Relaxed structures: Os4GeSi3

Biaxial strain was applied to Os4GeSi3 in the (11-20) plane. Positive strain is tensile. Indices refer to the conventional cell of the ordered crystal (R3). On the cubic axes of the simpler crystal in which Si and Ge aren't told apart, (11-20) is of the type {110}. The atoms and the rest of the lattice relaxed, so that the only stress is the imposed one.

Os4GeSi3 (R3), -3% biaxial strain in the (11-20) plane, relaxed in PBEsol (VASP):
8
Lattice="0.0602 -4.6415 0.0008 3.3041 0.0002 -3.4605 3.2909 -0.001 3.4478" pbc="T T T"
Si 3.31 -1.588 -2.331
Os 2.572 -4.039 -1.755
Os 4.951 -0.608 -0.871
Ge 4.397 -3.063 -0.01
Os 2.444 -1.682 0.028
Si 1.709 -3.923 0.577
Si 3.873 -0.743 1.746
Os 3.364 -2.922 2.568

Os4GeSi3 (R3), -1.5% biaxial strain in the (11-20) plane, relaxed in PBEsol (VASP):
8
Lattice="0.0611 -4.7132 0.0006 3.3461 0 -3.4063 3.3508 -0.0008 3.4108" pbc="T T T"
Si 3.366 -1.595 -2.289
Os 2.588 -4.125 -1.709
Os 5.033 -0.604 -0.855
Ge 4.472 -3.114 0.005
Os 2.5 -1.736 0.017
Si 1.725 -3.969 0.573
Si 3.933 -0.763 1.724
Os 3.416 -2.952 2.554

Os4GeSi3 (R3), +1.5% biaxial strain in the (11-20) plane, relaxed in PBEsol (VASP):
8
Lattice="0.063 -4.8568 -0.0008 3.456 -0.0009 -3.3376 3.445 0.0001 3.3263" pbc="T T T"
Si 3.488 -1.594 -2.255
Os 2.631 -4.287 -1.651
Os 5.207 -0.613 -0.866
Ge 4.612 -3.225 -0.011
Os 2.613 -1.83 -0.017
Si 1.761 -4.044 0.567
Si 4.047 -0.811 1.672
Os 3.497 -3.027 2.513

Os4GeSi3 (R3), +3% biaxial strain in the (11-20) plane, relaxed in PBEsol (VASP):
8
Lattice="0.0639 -4.9286 -0.0019 3.5134 -0.0016 -3.3112 3.4895 0.0008 3.2865" pbc="T T T"
Si 3.551 -1.592 -2.246
Os 2.656 -4.366 -1.63
Os 5.296 -0.62 -0.877
Ge 4.68 -3.282 -0.022
Os 2.667 -1.874 -0.033
Si 1.777 -4.081 0.564
Si 4.105 -0.836 1.646
Os 3.535 -3.066 2.491

Os4GeSi3 (R3), +3% biaxial strain in the (11-20) plane, other dimensions held, relaxed in PBEsol (VASP):
8
Lattice="0.0639 -4.9286 0 3.5015 -0.0004 -3.368 3.5015 -0.0004 3.368" pbc="T T T"
Si 3.54 -1.606 -2.259
Os 2.638 -4.376 -1.663
Os 5.282 -0.6 -0.896
Ge 4.694 -3.281 0.001
Os 2.681 -1.882 -0.011
Si 1.783 -4.092 0.563
Si 4.095 -0.833 1.693
Os 3.554 -3.047 2.573
